Sn8SSe6Te (Cmmm)

This crystal was derived from Pb8SSe6Te (Cmmm; itself made from Pb4SSe3 by substitution) by replacing Pb by Sn.

Method
Our DFT code relaxed the cell in r2SCAN, with our DFT code's soft PAW datasets, plane waves to 500 eV, Gaussian smearing of 0.02 eV. A copy was also relaxed with PBEsol (our DFT code) and the machine-learned potential PET-OMAD-S.

Computing times, on virtual CPUs of a shared Intel Xeon server
Method | k-points | One run
r2SCAN (our DFT code) | 4×4×6 | 1.8 min on 2 CPUs
r2SCAN (VASP) | 4×4×6 | not given
PBEsol (our DFT code) | 4×4×6 | 3.9 min on 1 CPU
r2SCAN+rVV10 (our DFT code) | 4×4×6 | 1.8 min on 2 CPUs
HSE06 (our DFT code) | 2×2×4 | 2.7 min on 2 CPUs
PET-OMAD-S | n/a | under 1 s on 1 CPU
One run is the wall time to compute the 16-atom cell from scratch, at fixed geometry with those k-points, plus any analysis of its bands, orbitals and charges, which differs between methods.

The formation energy's elemental references include the S8 molecule.

Structure
{"space_group": "Cmmm (No. 65)", "abc_angstrom": [8.528, 24.161, 4.268], "angles": [90, 90, 90], "sites": [["S", "2b", 0, 0.5, 0], ["Se", "8q", 0.25, 0.1251, 0.5], ["Se", "4i", 0, 0.2536, 0], ["Te", "2a", 0, 0, 0], ["Sn", "4i", 0, 0.128, 0], ["Sn", "4f", 0.25, 0.25, 0.5], ["Sn", "4h", 0.2706, 0, 0.5], ["Sn", "4i", 0, 0.3762, 0]]}

Properties
Formation energy (eV/atom): r2SCAN gives −0.385, PBEsol gives −0.427, PET-OMAD-S gives −0.423
Volume per atom (Å³): r2SCAN gives 27.48, PBEsol gives 26.50, PET-OMAD-S gives 26.52
Bulk modulus (GPa): PBEsol gives 55, PET-OMAD-S gives 52
Shear modulus (GPa): PBEsol gives 30, PET-OMAD-S gives 22
Debye temperature from elasticity (K): PBEsol gives 243, PET-OMAD-S gives 213
Highest TO phonon at Γ (cm⁻¹): r2SCAN gives 161, PBEsol gives 165, PET-OMAD-S gives 159

It has no band gap in r2SCAN.

Stability
The polar vibrations of monochalcogenides of Ge, Sn or Pb are sensitive to the pseudopotential, the basis and, with a narrow gap or none, the k-mesh. Under one functional, two programs can differ on them by tens of cm⁻¹, and even on whether the cell is stable, so a difference between methods needn't come from the functional. At 0 K, r2SCAN finds it unstable, with imaginary vibration at the zone centre (down to 57i cm⁻¹), though PBEsol finds no imaginary vibration at the zone centre.